Tetragonal Cs2AuBr4 from first principles

Cs2AuBr4 was derived from Cs2AuF4 (I4/mmm; itself made from Cs2AgF4 by substitution) by replacing F by Br.

We optimised the atoms and lattice with plane-wave PBEsol in VASP, keeping the symmetry. For comparison we relaxed it with the machine-learned potential SevenNet-l3i5.

Computing times, on virtual CPUs of a shared server
Method | k-points | One run
PBEsol (VASP) | 7×7×7 | 3.3 min on 4 CPUs
SevenNet-l3i5 | n/a | under 1 s on 1 CPU
One run is the wall time to compute the 7-atom cell from scratch, at fixed geometry with those k-points, plus any analysis of its bands, orbitals and charges, which differs between methods.

A machine-learned potential finds that this structure, once disturbed, distorts and gains at least 25 meV per atom. The density of states is a broadened average over interpolated bands, and can be 20% or more from the value at the Fermi level itself. The formation energy's elemental references include the Br2 molecule.

Formation energy (eV/atom): PBEsol gives −1.236, SevenNet-l3i5 gives −1.196
Volume per atom (Å³): PBEsol gives 36.39, SevenNet-l3i5 gives 39.59
Density of states at E_F (states/eV per atom): PBEsol gives 0.34

It has no band gap in PBEsol, and the states at the Fermi level are mainly Br p and Au d.

At 0 K, SevenNet-l3i5 finds almost no stiffness against one strain.

The crystal is tetragonal (I4/mmm). Its primitive cell in extended XYZ format, in Å:
7
Lattice="0 -5.4512 0 -5.4512 0 0 2.7256 2.7256 -8.572" pbc="T T T"
Br -2.726 0 0
Br 0 -2.726 0
Br 0 0 -2.605
Br -2.726 -2.726 -5.966
Cs -2.726 -2.726 -2.36
Cs 0 0 -6.212
Au 0 0 0